Crystal record: Zr3HfN2 (Amm2)

Zr3HfN2 was derived from Zr3TiN2 (Amm2; itself made from Zr2N by substitution) by replacing Ti by Hf.

Method
We optimised the atoms and lattice with plane-wave r2SCAN in our DFT code, keeping the symmetry. For comparison we relaxed it with PBEsol (our DFT code).

Computing times, on virtual CPUs of a shared AMD EPYC server
Method | k-points | One run
r2SCAN (our DFT code) | 12×7×7 | 1.7 min on 1 CPU
PBEsol (our DFT code) | 12×7×7 | 57 s on 1 CPU
MS-PBEl (VASP) | 12×7×7 | not given
TPSS (VASP) | 12×7×7 | not given
HSE06 (our DFT code) | 10×6×6 | 2.3 min on 4 CPUs
One run is the wall time to compute the 6-atom cell from scratch, at fixed geometry with those k-points, plus any analysis of its bands, orbitals and charges, which differs between methods.

The plasma energy is the unscreened one, from the bands' slopes on the Fermi surface, which was sampled on a fine grid of its own, and not on the k-mesh. It is not the plasmon's energy, which is shifted by transitions between bands. Among metals that have been measured, Drude fits to optical data mostly come within 10% of such values for simple and noble metals. They are up to about 40% lower for transition metals and their compounds, and lower still for strongly correlated ones. The mean over directions is a root mean square. Spin-orbit coupling can matter with Hf: in tests on metals with 5d elements, it lowered the plasma energy by 5% typically and 17% at most. The resistivity is only the part that phonons cause in a perfect, ordered crystal, by the Boltzmann equation with harmonic phonons and no thermal expansion. In tests, half of 74 compounds measured 1.1 to 2 times r2SCAN's value, or 1.2 to 2.1 times PBEsol's, in part from their defects. A quarter measured more, carbides often several times as much, and a few about a third less than was computed. Spin-orbit coupling is left out, and can matter with Hf: in tests with Ta, W, Re, Ir and Pt, leaving it out put the resistivity 4 to 36% low. The mean over directions is the inverse of the mean conductivity, and is near a polycrystal's value.

Structure
Orthorhombic, Amm2 (No. 38), with a = 3.290 Å, b = 7.661 Å, c = 7.592 Å
N 2a (0, 0, 0.995), 2b (1/2, 0, 0.503)
Hf 2b (1/2, 0, 0.797)
Zr 4d (0, 0.296, 0.000), 2b (1/2, 0, 0.204)

Properties
Formation energy (eV/atom): r2SCAN gives −1.381, PBEsol gives −1.373
Volume per atom (Å³): r2SCAN gives 15.94, PBEsol gives 15.57
Resistivity from phonons at 300 K (mean over directions), in μΩ cm: PBEsol gives 23.7
Drude plasma energy (mean over directions), in eV: r2SCAN gives 3.97, PBEsol gives 4.02

It has no band gap in r2SCAN, and the states at the Fermi level are mainly Zr d. It has none in HSE06 either.

Stability
At 0 K, PBEsol finds no imaginary vibration in a supercell of 96 atoms.